Relaxed structures: Sr4GaSi3

In Sr4GaSi3, one Si atom in 12 (site 1 of 3) was replaced by Al, Ge or As. All runs used one cell of 32 atoms, in which the atoms and the lattice relaxed.

Al substituting for Si (site 1 of 3) in Sr4GaSi3 (Pmm2), 1 in 12, relaxed in r2SCAN:
{"group": "Fmm2", "cell": {"a": 9.578, "b": 16.651, "c": 23.211}, "sites": [["Al", "4a", 0, 0, 0.1505], ["Ga", "8b", 0.25, 0.25, 0.4012], ["Ga", "8d", 0.2494, 0, 0.4013], ["Si", "4a", 0, 0, 0.6517], ["Si", "8c", 0, 0.124, 0.7129], ["Si", "8c", 0, 0.1279, 0.214], ["Si", "8c", 0, 0.2495, 0.6519], ["Si", "16e", 0.2489, 0.1255, 0.4651], ["Sr", "4a", 0, 0, 0.0013], ["Sr", "4a", 0, 0, 0.5028], ["Sr", "8b", 0.25, 0.25, 0.2507], ["Sr", "8c", 0, 0.1253, 0.8627], ["Sr", "8c", 0, 0.1257, 0.3624], ["Sr", "8c", 0, 0.2493, 0.0027], ["Sr", "8d", 0.2479, 0, 0.7513], ["Sr", "16e", 0.2473, 0.127, 0.6129]]}

Al substituting for Si (site 1 of 3) in Sr4GaSi3 (Pmm2), 1 in 12, relaxed in PBEsol:
{"group": "Fmm2", "cell": {"a": 9.422, "b": 16.486, "c": 23.031}, "sites": [["Al", "4a", 0, 0, 0.1504], ["Ga", "8b", 0.25, 0.25, 0.4011], ["Ga", "8d", 0.2495, 0, 0.4012], ["Si", "4a", 0, 0, 0.6516], ["Si", "8c", 0, 0.1241, 0.7129], ["Si", "8c", 0, 0.1279, 0.2143], ["Si", "8c", 0, 0.2496, 0.6517], ["Si", "16e", 0.2487, 0.1255, 0.4654], ["Sr", "4a", 0, 0, 0.0018], ["Sr", "4a", 0, 0, 0.5036], ["Sr", "8b", 0.25, 0.25, 0.2506], ["Sr", "8c", 0, 0.1253, 0.8619], ["Sr", "8c", 0, 0.1256, 0.3618], ["Sr", "8c", 0, 0.2492, 0.0034], ["Sr", "8d", 0.2478, 0, 0.7515], ["Sr", "16e", 0.247, 0.1271, 0.6126]]}

Ge substituting for Si (site 1 of 3) in Sr4GaSi3 (Pmm2), 1 in 12, relaxed in r2SCAN:
{"group": "Fmm2", "cell": {"a": 9.573, "b": 16.636, "c": 23.016}, "sites": [["Ga", "8b", 0.25, 0.25, 0.4014], ["Ga", "8d", 0.2498, 0, 0.4012], ["Ge", "4a", 0, 0, 0.1488], ["Si", "4a", 0, 0, 0.6512], ["Si", "8c", 0, 0.1248, 0.7128], ["Si", "8c", 0, 0.1273, 0.2134], ["Si", "8c", 0, 0.2495, 0.6514], ["Si", "16e", 0.2498, 0.125, 0.4658], ["Sr", "4a", 0, 0, 0.0026], ["Sr", "4a", 0, 0, 0.5033], ["Sr", "8b", 0.25, 0.25, 0.2501], ["Sr", "8c", 0, 0.125, 0.8624], ["Sr", "8c", 0, 0.1252, 0.3626], ["Sr", "8c", 0, 0.2498, 0.0034], ["Sr", "8d", 0.2491, 0, 0.2496], ["Sr", "16e", 0.2495, 0.1252, 0.6137]]}

Ge substituting for Si (site 1 of 3) in Sr4GaSi3 (Pmm2), 1 in 12, relaxed in PBEsol:
{"group": "Fmm2", "cell": {"a": 9.412, "b": 16.457, "c": 22.886}, "sites": [["Ga", "8b", 0.25, 0.25, 0.4012], ["Ga", "8d", 0.2498, 0, 0.4011], ["Ge", "4a", 0, 0, 0.1487], ["Si", "4a", 0, 0, 0.6512], ["Si", "8c", 0, 0.1248, 0.7129], ["Si", "8c", 0, 0.1271, 0.2135], ["Si", "8c", 0, 0.2496, 0.6514], ["Si", "16e", 0.2498, 0.125, 0.4659], ["Sr", "4a", 0, 0, 0.0029], ["Sr", "4a", 0, 0, 0.5037], ["Sr", "8b", 0.25, 0.25, 0.2507], ["Sr", "8c", 0, 0.125, 0.862], ["Sr", "8c", 0, 0.1252, 0.3622], ["Sr", "8c", 0, 0.2498, 0.0038], ["Sr", "8d", 0.2492, 0, 0.2503], ["Sr", "16e", 0.2493, 0.1252, 0.613]]}

As substituting for Si (site 1 of 3) in Sr4GaSi3 (Pmm2), 1 in 12, relaxed in r2SCAN:
{"group": "Fmm2", "cell": {"a": 9.564, "b": 16.707, "c": 22.92}, "sites": [["As", "4a", 0, 0, 0.1498], ["Ga", "8b", 0.25, 0.25, 0.4013], ["Ga", "8d", 0.25, 0, 0.4006], ["Si", "4a", 0, 0, 0.6509], ["Si", "8c", 0, 0.1242, 0.7129], ["Si", "8c", 0, 0.1308, 0.2134], ["Si", "8c", 0, 0.2482, 0.651], ["Si", "16e", 0.2498, 0.1247, 0.9661], ["Sr", "4a", 0, 0, 0.0015], ["Sr", "4a", 0, 0, 0.5032], ["Sr", "8b", 0.25, 0.25, 0.2501], ["Sr", "8c", 0, 0.1252, 0.3634], ["Sr", "8c", 0, 0.1253, 0.8624], ["Sr", "8c", 0, 0.2498, 0.0033], ["Sr", "8d", 0.2477, 0, 0.2497], ["Sr", "16e", 0.2499, 0.1253, 0.6136]]}

As substituting for Si (site 1 of 3) in Sr4GaSi3 (Pmm2), 1 in 12, relaxed in PBEsol:
{"group": "Fmm2", "cell": {"a": 9.414, "b": 16.489, "c": 22.789}, "sites": [["As", "4a", 0, 0, 0.1493], ["Ga", "8b", 0.25, 0.25, 0.4013], ["Ga", "8d", 0.25, 0, 0.9007], ["Si", "4a", 0, 0, 0.6506], ["Si", "8c", 0, 0.1246, 0.7131], ["Si", "8c", 0, 0.13, 0.2139], ["Si", "8c", 0, 0.2485, 0.6508], ["Si", "16e", 0.2498, 0.1247, 0.9662], ["Sr", "4a", 0, 0, 0.0023], ["Sr", "4a", 0, 0, 0.5039], ["Sr", "8b", 0.25, 0.25, 0.2504], ["Sr", "8c", 0, 0.1252, 0.3626], ["Sr", "8c", 0, 0.1254, 0.8617], ["Sr", "8c", 0, 0.2498, 0.004], ["Sr", "8d", 0.248, 0, 0.2501], ["Sr", "16e", 0.2499, 0.1251, 0.6131]]}
